Computed properties of CdZn4Se2Te3 (R3m)

The starting structure is that of ZnTe (F-43m), with 2/5 of the Te replaced by Se and 1/5 of the Zn replaced by Cd in one ordered arrangement.

Method
We optimised the atoms and lattice with plane-wave HSE06 in our DFT code, keeping the symmetry. We then ran r2SCAN+SOC (our DFT code) on the result. For comparison we relaxed it with r2SCAN (our DFT code).

Computing times, on virtual CPUs of a shared AMD EPYC server
Method | k-points | One run
HSE06 (our DFT code) | 7×7×7 | 77 s on 16 CPUs
HSE06 (VASP) | 4×4×4 | not given
r2SCAN (our DFT code) | 7×7×7 | 1.8 min on 2 CPUs
r2SCAN+SOC (our DFT code) | 7×7×7 | 2.3 min on 4 CPUs
TM (VASP) | 7×7×7 | not given
HISS (our DFT code) | 4×4×4 | 53 s on 4 CPUs
One run is the wall time to compute the 10-atom cell from scratch, at fixed geometry with those k-points, plus any analysis of its bands, orbitals and charges, which differs between methods. Semilocal runs correct the energies, forces and stresses of HSE06 (VASP) for a coarse k-mesh, and a single run's time leaves them out.

Structure
The crystal is trigonal (R3m). Its primitive cell in POSCAR format:
CdZn4Se2Te3
1.0
2.1369 3.7012 0
-2.1369 3.7012 0
0 -2.4675 17.5599
Zn Se Cd Te
4 2 1 3
Direct
0.1072 0.1072 0.3217
0.5009 0.5009 0.5026
0.8945 0.8945 0.6836
0.2959 0.2959 0.8876
0.454 0.454 0.362
0.8478 0.8478 0.5432
0.7002 0.7002 0.1006
0.0569 0.0569 0.1708
0.2456 0.2456 0.7369
0.647 0.647 0.9409

Properties
Property | Method and value
Band gap (eV) | HSE06 gives 1.10, r2SCAN gives 0.68, r2SCAN+SOC gives 0.41
Formation energy (eV/atom) | HSE06 gives −0.667, r2SCAN gives −0.625
Volume per atom (Å³) | HSE06 gives 27.78, r2SCAN gives 27.39
Harmonic-mean electron mass (m_e) | r2SCAN gives 0.110, r2SCAN+SOC gives 0.100

In HSE06 the gap is direct; the valence edge is mainly Te p; the conduction edge is mainly Zn s and Se s. Local-orbital LDA in the program CP2K disagrees on the band gap, giving 0.05 eV. The hybrid HISS in our DFT code disagrees on the band gap, giving 1.43 eV.

Stability
At 0 K, PBEsol in our DFT code finds no imaginary vibration at the zone centre.